Relaxed structures: MoRhPt

In MoRhPt, every Rh atom was replaced by Cu, Ag or Ir. Each began in the structure of MoRhPt, and the atoms and the lattice relaxed within its symmetry.

MoRhPt (I4mm), relaxed in LDA (VASP):
{"group": "I4mm", "cell": {"a": 2.722, "c": 11.575}, "sites": [["Mo", "2a", 0, 0, 0.0012], ["Pt", "2a", 0, 0, 0.333], ["Rh", "2a", 0, 0, 0.6568]]}

MoRhPt (I4mm), relaxed in OFR2 (VASP):
{"group": "I4mm", "cell": {"a": 2.739, "c": 11.665}, "sites": [["Mo", "2a", 0, 0, 0.0011], ["Pt", "2a", 0, 0, 0.3333], ["Rh", "2a", 0, 0, 0.6566]]}

MoCuPt (I4mm), relaxed in PBEsol (our DFT code):
{"group": "I4mm", "cell": {"a": 2.724, "c": 11.176}, "sites": [["Cu", "2a", 0, 0, 0.6635], ["Mo", "2a", 0, 0, 0.0002], ["Pt", "2a", 0, 0, 0.3274]]}

MoCuPt (I4mm), relaxed in OFR2 (VASP):
{"group": "I4mm", "cell": {"a": 2.727, "c": 11.21}, "sites": [["Cu", "2a", 0, 0, 0.6636], ["Mo", "2a", 0, 0, 0.0002], ["Pt", "2a", 0, 0, 0.3271]]}

MoAgPt (I4mm), relaxed in PBEsol (our DFT code):
{"group": "I4mm", "cell": {"a": 2.761, "c": 12.189}, "sites": [["Ag", "2a", 0, 0, 0.6629], ["Mo", "2a", 0, 0, 0.9897], ["Pt", "2a", 0, 0, 0.3384]]}

MoAgPt (I4mm), relaxed in OFR2 (VASP):
{"group": "I4mm", "cell": {"a": 2.764, "c": 12.25}, "sites": [["Ag", "2a", 0, 0, 0.663], ["Mo", "2a", 0, 0, 0.9896], ["Pt", "2a", 0, 0, 0.3384]]}

MoIrPt (I4mm), relaxed in PBEsol (our DFT code) (doubtful: two programs disagree under PBEsol):
{"group": "I4mm", "cell": {"a": 2.747, "c": 11.689}, "sites": [["Ir", "2a", 0, 0, 0.6558], ["Mo", "2a", 0, 0, 0.0016], ["Pt", "2a", 0, 0, 0.3336]]}

MoIrPt (I4mm), relaxed in LDA (VASP):
{"group": "I4mm", "cell": {"a": 2.737, "c": 11.652}, "sites": [["Ir", "2a", 0, 0, 0.6561], ["Mo", "2a", 0, 0, 0.0013], ["Pt", "2a", 0, 0, 0.3336]]}

MoIrPt (I4mm), relaxed in OFR2 (VASP):
{"group": "I4mm", "cell": {"a": 2.753, "c": 11.715}, "sites": [["Ir", "2a", 0, 0, 0.6556], ["Mo", "2a", 0, 0, 0.0017], ["Pt", "2a", 0, 0, 0.3338]]}

MoAgPt (I4mm), held on the lattice of MoRhPt, relaxed in r2SCAN (our DFT code):
{"group": "I4mm", "cell": {"a": 2.748, "c": 11.714}, "sites": [["Ag", "2a", 0, 0, 0.6635], ["Mo", "2a", 0, 0, 0.9913], ["Pt", "2a", 0, 0, 0.3362]]}

MoAgPt (I4mm), held on the lattice of MoRhPt, relaxed in PBEsol (our DFT code):
{"group": "I4mm", "cell": {"a": 2.735, "c": 11.63}, "sites": [["Ag", "2a", 0, 0, 0.6631], ["Mo", "2a", 0, 0, 0.9917], ["Pt", "2a", 0, 0, 0.3362]]}

MoAgPt (I4mm), held on the lattice of MoRhPt, relaxed in OFR2 (VASP):
{"group": "I4mm", "cell": {"a": 2.739, "c": 11.665}, "sites": [["Ag", "2a", 0, 0, 0.6633], ["Mo", "2a", 0, 0, 0.9917], ["Pt", "2a", 0, 0, 0.336]]}
